Relaxed structures: AgInSe2

The outermost plane of Se on both faces of a (11-20) film of AgInSe2 was replaced by S or Te. The film has 16 atoms in its cell. They relaxed, at the in-plane lattice that an earlier step gave it.

A (11-20) film of AgInSe2, about 9 Å thick (on the ordered crystal's own axes), relaxed in PBEsol (our DFT code):
16
Lattice="7.2892 -0.0002 0 -2.5377 7.0041 0 0 0 19.4516" pbc="T T F"
Se -1.511 5.896 5.944
Se 3.49 2.563 6.637
In 2.883 0.099 7.089
Ag 5.794 3.79 7.304
Ag -2.358 6.761 8.244
In 2.077 3.4 8.612
Se 2.249 6.087 8.63
Se -0.208 2.315 8.891
Se -1.477 5.817 10.56
Se 3.518 2.585 10.821
In 0.808 6.902 10.84
Ag -1.09 3.259 11.208
Ag 7.063 0.288 12.147
In 1.615 3.601 12.363
Se 2.221 6.065 12.815
Se -0.243 2.394 13.507

A (11-20) film of AgInSe2, about 9 Å thick (on the ordered crystal's own axes), relaxed in r2SCAN (our DFT code):
16
Lattice="7.2892 -0.0002 0 -2.5377 7.0041 0 0 0 19.4516" pbc="T T F"
Se -1.466 5.907 5.828
Se 3.447 2.584 6.6
In 2.903 0.107 6.999
Ag 5.845 3.814 7.263
Ag -2.339 6.723 8.175
In 2.047 3.395 8.597
Se 2.197 6.084 8.619
Se -0.219 2.296 8.894
Se -1.488 5.798 10.557
Se 3.466 2.582 10.833
In 0.778 6.897 10.855
Ag -1.07 3.221 11.277
Ag 7.113 0.312 12.189
In 1.634 3.609 12.453
Se 2.178 6.086 12.851
Se -0.197 2.405 13.624

A (11-20) film of AgInSe2, about 9 Å thick (on the ordered crystal's own axes), relaxed in LDA (CP2K):
16
Lattice="7.2892 -0.0002 0 -2.5377 7.0041 0 0 0 19.4516" pbc="T T F"
Se -1.522 5.906 6.005
Se 3.495 2.55 6.669
In 2.886 0.092 7.137
Ag 5.738 3.785 7.33
Ag -2.343 6.761 8.305
In 2.089 3.407 8.63
Se 2.269 6.085 8.641
Se -0.197 2.324 8.866
Se -1.466 5.826 10.585
Se 3.538 2.583 10.81
In 0.82 6.909 10.822
Ag -1.074 3.259 11.146
Ag 7.007 0.282 12.121
In 1.617 3.594 12.315
Se 2.226 6.052 12.782
Se -0.254 2.404 13.447

A (11-20) film of AgInSe2, about 9 Å thick (on the ordered crystal's own axes), with S for the outermost Se, relaxed in PBEsol (our DFT code):
16
Lattice="7.2892 -0.0002 0 -2.5377 7.0041 0 0 0 20.566" pbc="T T F"
S -1.461 5.883 6.668
Se 3.497 2.541 7.197
In 2.872 0.085 7.657
Ag 5.808 3.809 7.861
Ag -2.392 6.816 8.772
In 2.071 3.383 9.164
Se 2.244 6.07 9.186
Se -0.224 2.323 9.461
Se -1.493 5.825 11.105
Se 3.513 2.568 11.38
In 0.802 6.885 11.402
Ag -1.124 3.314 11.794
Ag 7.077 0.307 12.705
In 1.603 3.587 12.909
Se 2.229 6.043 13.369
S -0.192 2.381 13.898

A (11-20) film of AgInSe2, about 9 Å thick (on the ordered crystal's own axes), with S for the outermost Se, relaxed in r2SCAN (our DFT code):
16
Lattice="7.2892 -0.0002 0 -2.5377 7.0041 0 0 0 20.566" pbc="T T F"
S -1.422 5.906 6.545
Se 3.455 2.562 7.16
In 2.892 0.095 7.565
Ag 5.869 3.843 7.82
Ag -2.373 6.764 8.718
In 2.041 3.374 9.149
Se 2.19 6.064 9.175
Se -0.237 2.302 9.454
Se -1.506 5.804 11.112
Se 3.459 2.562 11.391
In 0.772 6.876 11.417
Ag -1.104 3.262 11.848
Ag 7.138 0.341 12.746
In 1.623 3.597 13.001
Se 2.186 6.064 13.406
S -0.153 2.404 14.021

A (11-20) film of AgInSe2, about 9 Å thick (on the ordered crystal's own axes), with S for the outermost Se, relaxed in LDA (CP2K):
16
Lattice="7.2892 -0.0002 0 -2.5377 7.0041 0 0 0 20.566" pbc="T T F"
S -1.474 5.899 6.729
Se 3.504 2.531 7.231
In 2.877 0.079 7.702
Ag 5.746 3.811 7.879
Ag -2.37 6.8 8.851
In 2.082 3.39 9.182
Se 2.263 6.068 9.198
Se -0.215 2.333 9.425
Se -1.484 5.835 11.141
Se 3.532 2.566 11.368
In 0.813 6.892 11.384
Ag -1.101 3.298 11.715
Ag 7.015 0.309 12.687
In 1.608 3.581 12.864
Se 2.236 6.033 13.335
S -0.205 2.397 13.837

A (11-20) film of AgInSe2, about 9 Å thick (on the ordered crystal's own axes), with Te for the outermost Se, relaxed in PBEsol (our DFT code):
16
Lattice="7.2892 -0.0002 0 -2.5377 7.0041 0 0 0 20.566" pbc="T T F"
Te -1.582 5.868 6.289
Se 3.479 2.59 7.193
In 2.904 0.116 7.628
Ag 5.795 3.733 7.864
Ag -2.342 6.751 8.772
In 2.085 3.427 9.178
Se 2.259 6.113 9.189
Se -0.184 2.312 9.479
Se -1.452 5.814 11.087
Se 3.528 2.611 11.377
In 0.816 6.929 11.388
Ag -1.073 3.249 11.794
Ag 7.064 0.231 12.702
In 1.635 3.618 12.938
Se 2.21 6.092 13.373
Te -0.313 2.366 14.277

A (11-20) film of AgInSe2, about 9 Å thick (on the ordered crystal's own axes), with Te for the outermost Se, relaxed in r2SCAN (our DFT code):
16
Lattice="7.2892 -0.0002 0 -2.5377 7.0041 0 0 0 20.566" pbc="T T F"
Te -1.53 5.882 6.167
Se 3.435 2.612 7.161
In 2.933 0.123 7.539
Ag 5.831 3.767 7.822
Ag -2.313 6.706 8.703
In 2.049 3.419 9.164
Se 2.21 6.109 9.181
Se -0.201 2.293 9.476
Se -1.47 5.795 11.09
Se 3.479 2.606 11.385
In 0.78 6.921 11.402
Ag -1.044 3.204 11.863
Ag 7.1 0.265 12.744
In 1.664 3.625 13.027
Se 2.166 6.114 13.405
Te -0.261 2.38 14.399

A (11-20) film of AgInSe2, about 9 Å thick (on the ordered crystal's own axes), with Te for the outermost Se, relaxed in LDA (CP2K):
16
Lattice="7.2892 -0.0002 0 -2.5377 7.0041 0 0 0 20.566" pbc="T T F"
Te -1.591 5.882 6.336
Se 3.481 2.573 7.224
In 2.901 0.11 7.677
Ag 5.742 3.724 7.896
Ag -2.328 6.753 8.834
In 2.1 3.434 9.196
Se 2.278 6.112 9.197
Se -0.169 2.322 9.459
Se -1.438 5.824 11.107
Se 3.547 2.61 11.369
In 0.831 6.936 11.37
Ag -1.06 3.251 11.732
Ag 7.011 0.221 12.67
In 1.632 3.612 12.889
Se 2.213 6.075 13.342
Te -0.322 2.38 14.23
